AlGa3B4N4P4 (P-6m2)

AlGa3B4N4P4 was built from AlBNAs (P-6m2; itself made from BN by substitution) by replacing 75% of the Al by Ga in an ordered pattern, then replacing As by P.

VASP relaxed the cell in PBE+D3(BJ), with PBE PAW potentials (B, N, Al, P, Ga_d), a 520 eV cutoff, Gaussian smearing of 0.02 eV. A copy was also relaxed with the machine-learned potential PET-OMAD-S+D3(BJ).

Computing times, on virtual CPUs of a shared server
Method | k-points | One run
PBE+D3(BJ) (VASP) | 4×5×5 | 7.2 min on 1 CPU
PET-OMAD-S+D3(BJ) | n/a | under 1 s on 1 CPU
One run is the wall time to compute the 16-atom cell from scratch, at fixed geometry with those k-points, plus any analysis of its bands, orbitals and charges, which differs between methods.

The formation energy's elemental references include orthorhombic P.

Property | Method and value
Band gap (eV) | PBE+D3(BJ) gives 0.25
Formation energy (eV/atom) | PBE+D3(BJ) gives −0.170, PET-OMAD-S+D3(BJ) gives −0.171
Volume per atom (Å³) | PBE+D3(BJ) gives 14.67, PET-OMAD-S+D3(BJ) gives 13.96
Bulk modulus (GPa) | PET-OMAD-S+D3(BJ) gives 108

At 0 K, PET-OMAD-S+D3(BJ) finds no imaginary vibration at the zone centre.

The crystal is hexagonal (P-6m2). Its primitive cell in fractional coordinates:
a, b, c = 6.663, 6.377, 6.377 Å; α, β, γ = 120°, 90°, 90°
B 0.5 0 0
B 0.5 0 0.5
B 0.5 0.5 0
B 0.5 0.5 0.5
N 0 0.3365 0.1635
N 0 0.3365 0.673
N 0 0.827 0.1635
N 0 0.8333 0.6667
Ga 0 0.0008 0.0016
Ga 0 0.0008 0.4992
Ga 0 0.4984 0.4992
Al 0 0.5 0
P 0.5 0.1667 0.3333
P 0.5 0.1666 0.8333
P 0.5 0.6667 0.3334
P 0.5 0.6667 0.8333

Al has 3 N at 1.81 Å; Ga has 3 N at 1.85 Å; B has 3 P at 1.84 Å.